PbSi4Ge5 (Imm2)

PbSi4Ge5 was derived from SnSi4Ge5 (Imm2; itself made from Ge by substitution) by replacing Sn by Pb.

We optimised the atoms and lattice with plane-wave PBEsol in VASP, keeping the symmetry. For comparison we relaxed it with the machine-learned potential SevenNet-0.

Computing times, on virtual CPUs of a shared server
Method | k-points | One run
PBEsol (VASP) | 8×8×8 | 2.3 min on 8 CPUs
SevenNet-0 | n/a | under 1 s on 1 CPU
One run is the wall time to compute the 10-atom cell from scratch, at fixed geometry with those k-points, plus any analysis of its bands, orbitals and charges, which differs between methods.

The density of states is a broadened average over interpolated bands, and can be 20% or more from the value at the Fermi level itself. The orbitals' densities at the program's own Fermi level add up to more than the PBEsol density of states. Two such values in three are over 10% too low, and some by half.

data_PbSi4Ge5
_symmetry_space_group_name_H-M 'Imm2'
_symmetry_Int_Tables_number 44
_cell_length_a 4.003
_cell_length_b 4.02
_cell_length_c 28.569
_cell_angle_alpha 90
_cell_angle_beta 90
_cell_angle_gamma 90
loop_
_atom_site_label
_atom_site_fract_x
_atom_site_fract_y
_atom_site_fract_z
Si1 0 0.5 0.1445
Si2 0 0 0.8097
Si3 0 0 0.4047
Si4 0.5 0 0.4501
Ge1 0 0 0.9974
Ge2 0.5 0 0.0472
Ge3 0 0 0.5968
Ge4 0 0 0.191
Ge5 0 0.5 0.3569
Pb1 0.5 0 0.2518

Property | PBEsol | SevenNet-0
Formation energy (eV/atom) | 0.122 | 0.103
Volume per atom (Å³) | 22.99 | 24.03
Bulk modulus (GPa) | n/a | 57
Density of states at E_F (states/eV per atom) | 0.05 | n/a

It has no band gap in PBEsol. The tight-binding model GFN1-xTB has no result, as it failed a test of convergence.

At 0 K, SevenNet-0 finds no imaginary vibration in a supercell of 40 atoms. In PBEsol it is unstable against its elements.